Crystal record: WMoSi4 (I41/amd)

The starting structure is that of WSi2 (I4/mmm), with 1/2 of the W replaced by Mo in one ordered arrangement.

Structure relaxed by r2SCAN in the program VASP. Relaxed separately: PBEsol (Quantum ESPRESSO) and the machine-learned potential MACE-MPA-0.

Computing times, on virtual CPUs of a shared server
Method | k-points | One run
r2SCAN (VASP) | 7×7×7 | not given
r2SCAN (GPAW) | 7×7×7 | 7.6 min on 8 CPUs
PBEsol (Quantum ESPRESSO) | 7×7×7 | not given
MACE-MPA-0 | n/a | under 1 s on 1 CPU
One run is the wall time to compute the 12-atom cell from scratch, at fixed geometry with those k-points, plus any analysis of its bands, orbitals and charges, which differs between methods.

The density of states is a broadened average over interpolated bands, and can be 20% or more from the value at the Fermi level itself.

The crystal is tetragonal (I41/amd). Its primitive cell in fractional coordinates:
a, b, c = 4.539, 4.539, 8.445 Å; α, β, γ = 105.59°, 105.59°, 90°
Si 0.8322 0.8322 0.6645
Si 0.6675 0.6675 0.335
Si 0.5822 0.0822 0.1645
Si 0.4175 0.9175 0.835
Si 0.3325 0.3325 0.665
Si 0.1678 0.1678 0.3355
Si 0.0825 0.5825 0.165
Si 0.9178 0.4178 0.8355
Mo 0.5 0.5 0
Mo 0.25 0.75 0.5
W 0 0 0
W 0.75 0.25 0.5

Property | r2SCAN | PBEsol | MACE-MPA-0
Formation energy (eV/atom) | −0.385 | −0.526 | −0.437
Volume per atom (Å³) | 13.41 | 13.30 | 13.54
Bulk modulus (GPa) | n/a | n/a | 277
Density of states within 0.4 eV of E_F (states/eV per atom) | 0.09 | 0.12 | n/a

It has no band gap in r2SCAN, and the states at the Fermi level are mainly Mo d and W d.

At 0 K, MACE-MPA-0 finds no imaginary vibration in a supercell of 48 atoms.